Relaxed structures: Ge2SSe

One point defect at a time was put into a sheet of Ge2SSe: S vacancy; Ge-on-S antisite; Ge vacancy (next to 2 S and 1 Se). The perfect cell has 36 atoms. Its lattice was held, and the atoms relaxed.

A neutral S vacancy in a sheet of Ge2SSe, 36-atom cell, relaxed in PBEsol:
35
Lattice="0 11.5248 0 -12.2169 0 0 0 0 15.7427" pbc="T T F"
S -10.178 6.694 6.64
S -6.017 6.741 6.642
Ge -7.659 8.644 6.561
S -6.017 10.546 6.642
S -10.178 10.593 6.64
Ge -11.821 0.985 6.732
Ge -7.686 0.974 6.656
S -10.11 2.881 6.729
S -6.056 2.881 6.715
Ge -11.821 4.777 6.732
Ge -7.686 4.788 6.656
Ge -11.815 8.644 6.678
Ge -3.647 8.644 6.734
Ge -3.136 1.313 6.846
Ge -3.136 4.449 6.846
S -1.964 6.673 6.767
S -1.964 10.614 6.767
Ge -1.792 2.881 9.047
Ge -9.881 6.722 8.986
Ge -5.803 6.718 8.985
Ge -9.881 10.565 8.986
Ge -5.803 10.569 8.985
Se -8.048 0.933 9.146
Se -3.995 0.97 9.147
Ge -9.854 2.881 9.066
Ge -5.807 2.881 9.055
Se -8.048 4.83 9.146
Se -3.995 4.792 9.147
Ge -1.698 6.722 9.108
Se -8.084 8.644 9.056
Ge -1.698 10.566 9.108
Se -12.152 0.99 9.207
Se -12.152 4.773 9.207
Se -12.109 8.644 9.183
Se -4.001 8.644 9.203

A neutral Ge-on-S antisite in a sheet of Ge2SSe, 36-atom cell, spin-polarized, relaxed in PBEsol:
36
Lattice="0 11.5248 0 -12.2169 0 0 0 0 15.7427" pbc="T T F"
Ge -1.813 2.881 6.067
Ge -11.605 8.644 6.624
Ge -7.631 0.968 6.709
S -10.153 2.881 6.744
S -5.983 2.881 6.749
Ge -7.631 4.795 6.709
S -6.004 6.668 6.725
S -2.02 6.749 6.725
S -9.971 6.8 6.652
Ge -3.688 8.644 6.741
S -9.971 10.487 6.652
S -2.02 10.538 6.725
S -6.004 10.619 6.725
Ge -3.535 0.933 6.762
Ge -11.933 1.171 6.762
Ge -11.933 4.591 6.762
Ge -3.535 4.83 6.762
Ge -7.826 8.644 6.754
Ge -1.673 2.881 8.661
Ge -9.864 6.716 8.987
Ge -9.864 10.571 8.987
Ge -9.85 2.881 9.095
Ge -5.74 2.881 9.09
Ge -5.778 6.672 9.069
Ge -1.714 6.751 9.072
Se -12.088 8.644 9.129
Ge -1.714 10.536 9.072
Ge -5.778 10.615 9.069
Se -12.151 0.971 9.237
Se -8.049 0.961 9.203
Se -12.151 4.792 9.237
Se -8.049 4.801 9.203
Se -8.053 8.644 9.247
Se -4.011 8.644 9.235
Se -3.928 0.979 9.257
Se -3.928 4.783 9.257

A neutral Ge vacancy (next to 2 S and 1 Se) in a sheet of Ge2SSe, 36-atom cell, relaxed in PBEsol:
35
Lattice="0 11.5248 0 -12.2169 0 0 0 0 15.7427" pbc="T T F"
S -1.766 3.096 6.626
S -1.766 10.35 6.626
Ge -11.797 0.96 6.688
Ge -7.639 0.96 6.669
S -10.153 2.867 6.712
S -6.055 2.888 6.685
Ge -7.752 4.803 6.723
Ge -3.517 4.79 6.66
S -10.006 6.723 6.684
S -6.09 6.723 6.693
S -1.903 6.723 6.718
Ge -7.752 8.642 6.723
Ge -3.517 8.656 6.66
S -10.153 10.578 6.712
S -6.055 10.558 6.685
Ge -11.878 4.733 6.754
Ge -11.878 8.713 6.754
Ge -1.794 2.857 8.924
Ge -1.794 10.588 8.924
Ge -5.693 2.812 9.001
Ge -9.867 6.723 8.953
Ge -5.791 6.723 9.013
Ge -5.693 10.633 9.001
Ge -9.854 2.859 9.051
Ge -1.679 6.723 9.076
Ge -9.854 10.586 9.051
Se -12.185 0.96 9.181
Se -8.04 0.96 9.179
Se -3.925 0.96 9.236
Se -8.038 4.778 9.249
Se -3.957 4.778 9.169
Se -8.038 8.668 9.249
Se -3.957 8.668 9.169
Se -12.104 4.823 9.288
Se -12.104 8.623 9.288
